Relaxed structures: CsCuCoS2

Films of CsCuCoS2 with (100) faces were cut to different thicknesses. Each has the bulk's composition, and bare surfaces. The in-plane lattice was held at the bulk's, and all atoms relaxed.

CsCuCoS2 (I-4m2), spin-polarized, relaxed in PBEsol (GPAW):
{"group": "I-4m2", "cell": {"a": 3.834, "c": 13.816}, "sites": [["Co", "2c", 0, 0.5, 0.25], ["Cs", "2a", 0, 0, 0], ["Cu", "2d", 0, 0.5, 0.75], ["S", "4e", 0, 0, 0.3417]]}

The (100) surface of CsCuCoS2 (I-4m2), 3.8 Å film, spin-polarized, relaxed in PBEsol (GPAW):
10
Lattice="13.817 0 0 0 3.8339 0 0 0 14.9137" pbc="T T F"
S 2.493 1.917 5.242
Cu 3.353 0 5.667
S 10.977 1.917 7.047
Co 3.628 1.917 7.134
Cs 0.274 0 7.23
Cs 7.183 1.917 7.683
Co 10.537 0 7.78
S 4.069 0 7.866
Cu 10.261 1.917 9.246
S 9.402 0 9.672

The (100) surface of CsCuCoS2 (I-4m2), 5.7 Å film, spin-polarized, relaxed in PBEsol (GPAW):
15
Lattice="13.817 0 0 0 3.8339 0 0 0 16.8274" pbc="T T F"
Cs 7.08 1.917 6.213
S 10.751 1.917 6.163
S 2.529 1.917 6.495
Cu 3.459 0 6.86
Co 10.27 0 6.866
Cs 0.135 0 8.414
S 5.169 0 8.414
S 8.824 0 8.414
Co 3.817 1.917 8.414
Cu 10.597 1.917 8.414
Cu 3.459 0 9.967
Co 10.27 0 9.962
S 2.529 1.917 10.332
Cs 7.08 1.917 10.615
S 10.751 1.917 10.665

The (100) surface of CsCuCoS2 (I-4m2), 7.7 Å film, spin-polarized, relaxed in PBEsol (GPAW):
20
Lattice="13.817 0 0 0 3.8339 0 0 0 18.7411" pbc="T T F"
S 10.628 1.917 6.213
S 2.649 1.917 6.33
Cs 7.081 1.917 6.515
Cu 3.525 0 6.841
Co 10.211 0 6.958
Cs 13.771 0 7.645
Co 3.741 1.917 8.403
S 5.041 0 8.555
Cu 10.323 1.917 8.58
S 9.024 0 8.727
S 2.115 1.917 10.014
Cu 3.415 0 10.161
S 11.949 1.917 10.186
Co 10.649 0 10.338
Cs 6.862 1.917 11.096
Co 3.303 1.917 11.783
Cu 10.433 1.917 11.9
Cs 0.172 0 12.226
S 9.558 0 12.411
S 3.719 0 12.528
